Relaxed structures: MgO

In MgO, every Mg atom was replaced by Ni or Zn. Each began in the structure of MgO, and the atoms and the lattice relaxed within its symmetry.

MgO (Pm-3m), unstable to distortion according to a learned potential, relaxed in r2SCAN (VASP):
{"group": "Pm-3m", "cell": {"a": 2.617}, "sites": [["Mg", "1a", 0, 0, 0], ["O", "1b", 0.5, 0.5, 0.5]]}

MgO (Pm-3m), unstable to distortion according to a learned potential, relaxed in SCAN+rVV10 (VASP):
{"group": "Pm-3m", "cell": {"a": 2.608}, "sites": [["Mg", "1a", 0, 0, 0], ["O", "1b", 0.5, 0.5, 0.5]]}

MgO (Pm-3m), unstable to distortion according to a learned potential, relaxed in rSCAN (GPAW):
{"group": "Pm-3m", "cell": {"a": 2.623}, "sites": [["Mg", "1a", 0, 0, 0], ["O", "1b", 0.5, 0.5, 0.5]]}

NiO (Pm-3m), spin-polarized, not the ground state, unstable to distortion according to a learned potential, relaxed in r2SCAN (VASP):
{"group": "Pm-3m", "cell": {"a": 2.589}, "sites": [["Ni", "1a", 0, 0, 0], ["O", "1b", 0.5, 0.5, 0.5]]}

NiO (Pm-3m), spin-polarized, not the ground state, unstable to distortion according to a learned potential, relaxed in SCAN+rVV10 (VASP):
{"group": "Pm-3m", "cell": {"a": 2.579}, "sites": [["Ni", "1a", 0, 0, 0], ["O", "1b", 0.5, 0.5, 0.5]]}

NiO (Pm-3m), spin-polarized, not the ground state, unstable to distortion according to a learned potential, relaxed in rSCAN (GPAW):
{"group": "Pm-3m", "cell": {"a": 2.588}, "sites": [["Ni", "1a", 0, 0, 0], ["O", "1b", 0.5, 0.5, 0.5]]}

ZnO (Pm-3m), unstable to distortion according to a learned potential, relaxed in SCAN+rVV10 (VASP):
{"group": "Pm-3m", "cell": {"a": 2.632}, "sites": [["O", "1b", 0.5, 0.5, 0.5], ["Zn", "1a", 0, 0, 0]]}

ZnO (Pm-3m), unstable to distortion according to a learned potential, relaxed in rSCAN (GPAW):
{"group": "Pm-3m", "cell": {"a": 2.644}, "sites": [["O", "1b", 0.5, 0.5, 0.5], ["Zn", "1a", 0, 0, 0]]}
